Computed properties of Sb4STe5 (C2/m)

The starting structure is that of Sb2Te3 (R-3m), with 1/6 of the Te replaced by S in one ordered arrangement.

HSE06+D3: hybrid DFT (VASP), gave the structure
r2SCAN+D3(BJ): meta-GGA DFT (our DFT code), relaxed for itself
PET-MAD-S 1.6+D3(BJ): machine-learned potential, relaxed for itself

Computing times, on virtual CPUs of a shared AMD EPYC server
Method | k-points | One run
HSE06+D3 (VASP) | 4×2×4 | not given
r2SCAN+D3(BJ) (our DFT code) | 6×3×6 | 1.7 min on 1 CPU
rSCAN (VASP) | 6×3×6 | not given
N12-SX (VASP) | 3×2×3 | not given
PET-MAD-S 1.6+D3(BJ) | n/a | under 1 s on 1 CPU
One run is the wall time to compute the 10-atom cell from scratch, at fixed geometry with those k-points, plus any analysis of its bands, orbitals and charges, which differs between methods. Semilocal runs correct the energies, forces and stresses of HSE06+D3 (VASP) for a coarse k-mesh, and a single run's time leaves them out.

Spin-orbit coupling is left out of the properties listed below, though the crystal holds Sb and Te. The formation energy's elemental references include the S8 molecule. HSE06+D3 (VASP): In tests on layered crystals, this functional mostly had a layer's own lattice within 1%, but put the layers 2 to 3% too far apart. The HSE06+D3 k-mesh is coarse, which can put its gap about 0.05 eV off.

data_Sb4STe5
_symmetry_space_group_name_H-M 'C2/m'
_symmetry_Int_Tables_number 12
_cell_length_a 20.469
_cell_length_b 4.191
_cell_length_c 7.242
_cell_angle_alpha 90
_cell_angle_beta 96.83
_cell_angle_gamma 90
loop_
_atom_site_label
_atom_site_fract_x
_atom_site_fract_y
_atom_site_fract_z
S1 0 0.5 0
Sb1 0.0856 0 0.1799
Sb2 0.4063 0 0.2944
Te1 0.8204 0 0.1063
Te2 0.3315 0 0.6163
Te3 0 0 0.5

Property | Method and value
Band gap (eV) | HSE06+D3 gives 0.26, r2SCAN+D3(BJ) gives 0.16
Formation energy (eV/atom) | r2SCAN+D3(BJ) gives −0.156, PET-MAD-S 1.6+D3(BJ) gives −0.175
Volume per atom (Å³) | HSE06+D3 gives 30.84, r2SCAN+D3(BJ) gives 31.37, PET-MAD-S 1.6+D3(BJ) gives 31.51
Bulk modulus (GPa) | PET-MAD-S 1.6+D3(BJ) gives 31
Shear modulus (GPa) | PET-MAD-S 1.6+D3(BJ) gives 18

The HSE06+D3 gap is so narrow that the bands may be crossed or inverted.

At 0 K, rVV10 in our DFT code finds no imaginary vibration at the zone centre, though PET-MAD-S 1.6+D3(BJ) finds it unstable, with imaginary vibration at the zone centre (down to 42i cm⁻¹).